Ba2TiPtO6 (Fm-3m)

This crystal was derived from Ba2ZrPtO6 (Fm-3m) by replacing Zr by Ti.

We optimised the atoms and lattice with plane-wave r2SCAN in our DFT code, keeping the symmetry. We then ran the hybrid HSE06 (Quantum ESPRESSO) on the result.

Computing times, on virtual CPUs of a shared AMD EPYC server
Method | k-points | One run
r2SCAN (our DFT code) | 6×6×6 | 28 s on 1 CPU
mBJ (VASP) | 6×6×6 | not given
TASK (VASP) | 6×6×6 | not given
HSE06 (Quantum ESPRESSO) | 3×3×3 | not given
DD-r2SCANH+SOC (our DFT code) | 3×3×3 | 2.1 min on 2 CPUs
One run is the wall time to compute the 10-atom cell from scratch, at fixed geometry with those k-points, plus any analysis of its bands, orbitals and charges, which differs between methods. One run of DD-r2SCANH+SOC (our DFT code) leaves out the run for its permittivity.

The HSE06 k-mesh misses a band edge, which was reached by a step of 0.12 eV along the r2SCAN bands. Spin-orbit coupling is left out of the properties listed below, though the crystal holds Pt. For the thermal conductivity, force constants were fitted to randomly displaced supercells, with k-meshes of their own, for the phonons' Boltzmann equation with three-phonon, four-phonon and isotope scattering. The crystal is perfect, ordered and at its 0 K volume, and conduction and scattering by electrons are left out. With r2SCAN or PBEsol, half of about 90 measured crystals came within a fifth and nine in ten within a factor of 2, not counting the softest and most anharmonic, for which no value is given. Heat that tunnels between modes is added, by Wigner's formula. A learned potential lacks long-range dipole forces, and is typically 10 to 25% from DFT.

The crystal is cubic (Fm-3m). Its primitive cell in POSCAR format:
Ba2TiPtO6
1.0
0 4.0088 4.0088
4.0088 0 4.0088
4.0088 4.0088 0
O Ti Ba Pt
6 1 2 1
Direct
0.7464 0.2536 0.2536
0.2536 0.7464 0.7464
0.2536 0.7464 0.2536
0.7464 0.2536 0.7464
0.2536 0.2536 0.7464
0.7464 0.7464 0.2536
0.5 0.5 0.5
0.25 0.25 0.25
0.75 0.75 0.75
0 0 0

At 0 K, r2SCAN finds no imaginary vibration at the zone centre.

Property | r2SCAN | HSE06
Band gap (eV) | 1.27 | 2.48
Formation energy (eV/atom) | −2.560 | n/a
Volume per atom (Å³) | 12.88 | n/a
Mean lattice thermal conductivity at 300 K (W/(m K)) | 7.48 | n/a

In r2SCAN the gap is direct; the valence edge is mainly O p and Pt d; the conduction edge is mainly Pt d and Ti d. The machine-learned potential PET-OMat-S disagrees on the mean lattice thermal conductivity at 300 K, giving 4.80 W/(m K).